Be2CdZnTe4 (I-4)

Be2CdZnTe4 was derived from Mg2CdZnTe4 (I-4; itself made from CdTe by substitution) by replacing Mg by Be.

Method
r2SCAN: meta-GGA DFT (our DFT code), gave the structure
HSE06: hybrid DFT (VASP), at the r2SCAN geometry

Computing times, on virtual CPUs of a shared AMD EPYC server
Method | k-points | One run
r2SCAN (our DFT code) | 5×5×5 | 62 s on 1 CPU
r2SCAN+D4 (our DFT code) | 5×5×5 | 38 s on 1 CPU
mTASK (VASP) | 5×5×5 | not given
HSE06 (VASP) | 3×3×3 | not given
DD-RSH-CAM (VASP) | 3×3×3 | not given
One run is the wall time to compute the 8-atom cell from scratch, at fixed geometry with those k-points, plus any analysis of its bands, orbitals and charges, which differs between methods. One run of DD-RSH-CAM (VASP) leaves out the run for its permittivity.

Spin-orbit coupling is left out of the properties listed below, though the crystal holds Te. For the thermal conductivity, force constants were fitted to randomly displaced supercells, with k-meshes of their own, for the phonons' Boltzmann equation with three-phonon, four-phonon and isotope scattering. The crystal is perfect, ordered and at its 0 K volume, and conduction and scattering by electrons are left out. With r2SCAN or PBEsol, half of about 90 measured crystals came within a fifth and nine in ten within a factor of 2, not counting the softest and most anharmonic, for which no value is given. A random alloy can conduct several times less than an ordered one, and tens of times less if its masses differ widely. A learned potential lacks long-range dipole forces, and is typically 10 to 25% from DFT.

Properties
Method | Band gap (eV) | Formation energy (eV/atom) | Volume per atom (Å³) | Mean lattice thermal conductivity at 300 K (W/(m K))
r2SCAN | 2.39 | −0.494 | 26.81 | 8.54
HSE06 | 2.82 | n/a | n/a | n/a

In r2SCAN the gap is nearly direct; the valence edge is mainly Te p. PBEsol in our DFT code disagrees on the formation energy, giving −0.354 eV/atom. The machine-learned potential PET-OMAD-S disagrees on the formation energy, giving −0.355 eV/atom.

Stability
At 0 K, r2SCAN finds no imaginary vibration at the zone centre.

Structure
The crystal is tetragonal (I-4). Its primitive cell in JSON:
{"lattice_angstrom": [[-3.0157, 3.0157, 5.8964], [3.0157, -3.0157, 5.8964], [3.0157, 3.0157, -5.8964]], "species": ["Be", "Be", "Zn", "Cd", "Te", "Te", "Te", "Te"], "fractional": [[0.5, 0.5, 0.0], [0.25, 0.75, 0.5], [0.0, 0.0, 0.0], [0.75, 0.25, 0.5], [0.8816, 0.4082, 0.0491], [0.5918, 0.6409, 0.4733], [0.3591, 0.8324, 0.9509], [0.1676, 0.1184, 0.5267]]}